Relaxed structures: Al

In pure Al, every Al atom was replaced by Fe, Cu or In. Each began in the structure of Al, and the atoms and the lattice relaxed within its symmetry.

Fe (P63/mmc), relaxed in PBEsol (GPAW) (doubtful):
{"group": "P6_3/mmc", "cell": {"a": 2.43, "c": 7.82}, "sites": [["Fe", "2a", 0, 0, 0], ["Fe", "2c", "1/3", "2/3", 0.25]]}
